YFe4Co2Sn6 (Immm)

The starting structure is that of YFe6Ga6 (Immm), with the Fe on one of its sites replaced by Co, and Ga replaced by Sn.

Method
VASP relaxed the atoms and the lattice in PBE, with PBE PAW potentials (Fe_pv, Co, Y_sv, Sn_d), a 520 eV cutoff, Gaussian smearing of 0.1 eV and 5×3×3 k-points along the computed cell's own vectors. The spins are collinear and spin–orbit coupling is left out, so no moment has an orbital part. An atom's moment is the part within a sphere round it, so the atoms' moments needn't add up to the cell's. In a test, such moments on V to Ni lay typically 0.2 to 0.4 μB from measured ordered moments. In a test, a search of spin orders like the one below ended with antiparallel spins for three in four known antiferromagnets, and with parallel ones for seven in eight ferromagnets.

Computing times, on virtual CPUs of a shared Intel Xeon server
Method | k-points | Work | Runs | Total CPU time
PBE (VASP) | 5×3×3 | 1 cell of 26 atoms, relaxed | 9 | 11 h
A total includes any relaxation, mostly from another method's geometry, and further runs for band edges, spin states, other properties or references, whose cells and meshes can differ.

The PBE formation energy is against the pure elements, each relaxed by the same method, and has no fitted corrections. In a test on known compounds, such values lay typically 0.05 eV per atom from measured enthalpies, and over 0.18 in one case of ten. It doesn't show whether the crystal is stable against other compounds.

Structure
The crystal is orthorhombic (Immm). Its 26-atom cell in extended XYZ format, in Å:
26
Lattice="5.3795 0 0 0 -8.8241 0 0 0 -9.4522" pbc="T T T"
Fe 1.345 -6.618 -2.363
Fe 1.345 -2.206 -7.089
Fe 4.035 -6.618 -7.089
Fe 1.345 -6.618 -7.089
Fe 4.035 -2.206 -7.089
Fe 4.035 -6.618 -2.363
Fe 1.345 -2.206 -2.363
Fe 4.035 -2.206 -2.363
Co 0 -6.622 -4.726
Co 2.69 -6.614 0
Co 2.69 -2.21 0
Co 0 -2.202 -4.726
Y 0 0 0
Y 2.69 -4.412 -4.726
Sn 0 -5.852 0
Sn 0 -2.972 0
Sn 0 0 -3.191
Sn 0 0 -6.261
Sn 2.69 0 -7.887
Sn 0 -4.412 -6.291
Sn 2.69 -1.44 -4.726
Sn 2.69 -7.384 -4.726
Sn 2.69 -4.412 -7.917
Sn 2.69 -4.412 -1.535
Sn 0 -4.412 -3.161
Sn 2.69 0 -1.565

Spin moments in μB, in the same order of atoms:
PBE: 2.25 −2.25 2.25 2.25 −2.25 2.25 −2.25 −2.25 0.89 0.89 −0.89 −0.89 0.00 0.00 −0.05 0.05 0.00 0.00 0.00 0.00 0.05 −0.05 0.00 0.00 0.00 0.00

Results
Net spin moment of the 26-atom cell: PBE gives 0.00 μB
Formation energy: PBE gives −0.103 eV/atom
Volume: PBE gives 17.26 Å³ per atom

In PBE the state given has antiparallel spins that cancel, and no gap or one of under 0.1 eV. Its spins started with sizes of 3 μB on Fe and 2.5 μB on Co. The cell was doubled to hold this order. The crystal was first relaxed from a start with parallel spins, and two other patterns of signs were then tried at that geometry. The lower lay 14 meV per atom of Co or Fe below the first state, so it was relaxed in its turn and is the one given. The first had parallel spins, with a net moment of 21.65 μB for this cell. An order that wasn't tried may lie lower. The relaxation kept the symmetry of the atoms and their starting spins. Any distortions of under 0.02 Å were then averaged out.